Tetragonal ScRhAu2 from first principles

ScRhAu2 was built from ScRhCu2 (I4/mmm) by replacing Cu by Au.

How was it computed?
The geometry is from r2SCAN (our DFT code, 500 eV cutoff) under symmetry constraints. Values from PBEsol (our DFT code) follow a separate relaxation.

Computing times, on virtual CPUs of a shared AMD EPYC server
Method | k-points | One run
r2SCAN (our DFT code) | 11×11×11 | 43 s on 1 CPU
PBEsol (our DFT code) | 11×11×11 | 31 s on 1 CPU
MS2 (VASP) | 11×11×11 | not given
r2SCAN-L (VASP) | 11×11×11 | not given
HSE06 (our DFT code) | 9×9×9 | 42 s on 6 CPUs
PBEsol+DMFT (w2dynamics) | 14×14×14 | not given
One run is the wall time to compute the 4-atom cell from scratch, at fixed geometry with those k-points, plus any analysis of its bands, orbitals and charges, which differs between methods. DMFT's k-points and times are for primitive cells, which can have fewer atoms, and one run covers its bands and all the iterations of its loop.

The plasma energy is the unscreened one, from the bands' slopes on the Fermi surface, which was sampled on a fine grid of its own, and not on the k-mesh. It is not the plasmon's energy, which is shifted by transitions between bands. Among metals that have been measured, Drude fits to optical data mostly come within 10% of such values for simple and noble metals. They are up to about 40% lower for transition metals and their compounds, and lower still for strongly correlated ones. The mean over directions is a root mean square, and can be far from the value in any one direction: here the values in the basal plane and along c differ by a factor of up to 1.5. Spin-orbit coupling can matter with Au: in tests on metals with 5d elements, it lowered the plasma energy by 5% typically and 17% at most. The resistivity is only the part that phonons cause in a perfect, ordered crystal, by the Boltzmann equation with harmonic phonons and no thermal expansion. In tests, half of 74 compounds measured 1.1 to 2 times r2SCAN's value, or 1.2 to 2.1 times PBEsol's, in part from their defects. A quarter measured more, carbides often several times as much, and a few about a third less than was computed. Spin-orbit coupling is left out, and can matter with Au: in tests with Ta, W, Re, Ir and Pt, leaving it out put the resistivity 4 to 36% low. The mean over directions is the inverse of the mean conductivity, and is near a polycrystal's value.

Where are the atoms?
The crystal is tetragonal (I4/mmm). Its primitive cell in extended XYZ format, in Å:
4
Lattice="-3.9197 0 0 0 3.9197 0 1.9598 -1.9598 -4.331" pbc="T T T"
Sc 0 0 0
Au -1.96 0 -2.166
Au 0 1.96 -2.166
Rh -1.96 1.96 0

What does the calculation predict?
Method | Formation energy (eV/atom) | Volume per atom (Å³) | Resistivity from phonons at 300 K (mean over directions), in μΩ cm | Drude plasma energy (mean over directions), in eV
r2SCAN | −0.685 | 16.64 | 15.9 | 3.53
PBEsol | −0.661 | 16.25 | 13.8 | 3.37

It has no band gap in r2SCAN. It has none in HSE06 either. Dynamical mean-field theory (PBEsol+DMFT in w2dynamics; U = 4.5 eV and J = 0.67 eV on Rh d) describes the paramagnet at 600 K. Such results depend on U and J. The paramagnet is a Fermi liquid. It has a mass enhancement of 1.1 and no large unscreened d moment.

What is known of its stability?
At 0 K, r2SCAN finds no imaginary vibration in a supercell of 256 atoms.